Na3VP2 (Ibam)

The starting structure is that of Na3AlAs2 (Ibam), with Al replaced by V, and As replaced by P.

Method
VASP relaxed the atoms and the lattice in PBE, with PBE PAW potentials (Na_pv, P, V_pv), a 520 eV cutoff, Gaussian smearing of 0.1 eV and 6×6×6 k-points along the computed cell's own vectors. The spins are collinear and spin–orbit coupling is left out, so no moment has an orbital part. An atom's moment is the part within a sphere round it, so the atoms' moments needn't add up to the cell's. In a test, a search of spin orders like the one below ended with antiparallel spins for three in four known antiferromagnets, and with parallel ones for seven in eight ferromagnets.

Computing times, on virtual CPUs of a shared Intel Xeon server
Method | k-points | Work | Runs | Total CPU time
PBE (VASP) | 6×6×6 | 1 cell of 12 atoms, relaxed | 8 | 7.9 h
A total includes any relaxation, mostly from another method's geometry, and further runs for band edges, spin states, other properties or references, whose cells and meshes can differ.

The PBE formation energy is against the pure elements, each relaxed by the same method, and has no fitted corrections. In a test on known compounds, such values lay typically 0.05 eV per atom from measured enthalpies, and over 0.18 in one case of ten. It doesn't show whether the crystal is stable against other compounds.

Structure
The crystal is orthorhombic, Ibam (No. 72), with a = 6.703 Å, b = 13.232 Å, c = 5.892 Å. These and the sites are of the conventional cell, and the computed one has 12 atoms.

Element | Site | Position | Spin moment in PBE (μB)
Na | 8j | 0.2946, 0.3135, 0 | 0.00
Na | 4b | 0, 1/2, 1/4 | 0.00
P | 8j | 0.1922, 0.1000, 0 | −0.01
V | 4a | 0, 0, 1/4 | 0.18

Results
Property | Method and value
Net spin moment of the 12-atom cell | PBE gives 0.35 μB
Formation energy | PBE gives −0.437 eV/atom
Volume | PBE gives 21.77 Å³ per atom

In PBE the state given has parallel spins, and no gap or one of under 0.1 eV. Its spins started with sizes of 2.5 μB on V. The crystal was first relaxed from a start with parallel spins, and two other patterns of signs were then tried at that geometry. The first state is the one given. The nearest other had antiparallel spins that cancel, and lay within 1 meV per atom of V of it, above or below. So small a difference leaves the true order open. The relaxation kept the symmetry of the atoms and their starting spins. Any distortions of under 0.02 Å were then averaged out.